Crystal record: BaPtAuAsSb (P4/nmm)

This crystal was derived from BaPtAuBiSb (P21/m) by replacing Bi by As.

We optimised the atoms and lattice with plane-wave r2SCAN in VASP, keeping the symmetry. For comparison we relaxed it with PBEsol (VASP), the machine-learned potential PET-OMat-S and MS0 (VASP).

Computing times, on virtual CPUs of a shared Intel Xeon server
Method | k-points | One run
r2SCAN (VASP) | 6×6×3 | not given
PBEsol (VASP) | 6×6×3 | not given
rSCAN (GPAW) | 6×6×3 | 4.1 min on 4 CPUs
MS0 (VASP) | 6×6×3 | not given
PET-OMat-S | n/a | under 1 s on 1 CPU
One run is the wall time to compute the 10-atom cell from scratch, at fixed geometry with those k-points, plus any analysis of its bands, orbitals and charges, which differs between methods.

Optical values are for the mean permittivity over polarisations, from direct transitions, broadened by 0.1 eV or more, and lack excitons, local fields and phonons. They have a k-mesh of their own (8×8×4), which can leave them a few per cent off. Free electrons have Gaussian fillings of 0.2 eV here, and an assumed damping of 0.1 eV. In tests on known metals, the reflectance of orange or red light was typically 5 points off, but up to 30 in coloured ones such as copper and gold. In tests on known crystals, the index and extinction at 193 nm were typically 0.1 off, and at times 0.6. MS0 is the first meta-GGA “made simple”. The density of states is a broadened average over interpolated bands, and can be 20% or more from the value at the Fermi level itself. The k-mesh alone can make changes of about 3% in the density of states, so its trend here is hardly resolved.

The crystal is tetragonal (P4/nmm). Its primitive cell in extended XYZ format, in Å:
10
Lattice="4.7568 0 0.0705 0 4.7573 0 -0.1552 0 10.4703" pbc="T T T"
Sb 3.49 3.568 5.288
Sb 1.112 1.189 5.253
Ba 1.152 3.568 2.499
Ba 3.449 1.189 8.042
Pt 1.092 3.568 6.561
Pt 3.509 1.189 3.979
Au 3.568 3.568 0.053
Au 1.189 1.189 0.018
As 1.055 3.568 9.063
As 3.546 1.189 1.477

Property | r2SCAN | PBEsol | PET-OMat-S | MS0
Formation energy (eV/atom) | −0.802 | −0.739 | −0.712 | −0.814
Volume per atom (Å³) | 23.70 | 22.97 | 24.26 | 23.07
Reflectance at 589 nm (%) | 44.0 | 45.0 | n/a | n/a
Refractive index at 589 nm | 2.69 | 2.80 | n/a | n/a
Extinction coefficient at 193 nm | 1.96 | 1.98 | n/a | n/a
Density of states within 0.4 eV of E_F (states/eV per atom) | 0.32 | 0.33 | n/a | 0.32

It has no band gap in r2SCAN.

At 0 K, PET-OMat-S finds a vibration that is very soft or unstable.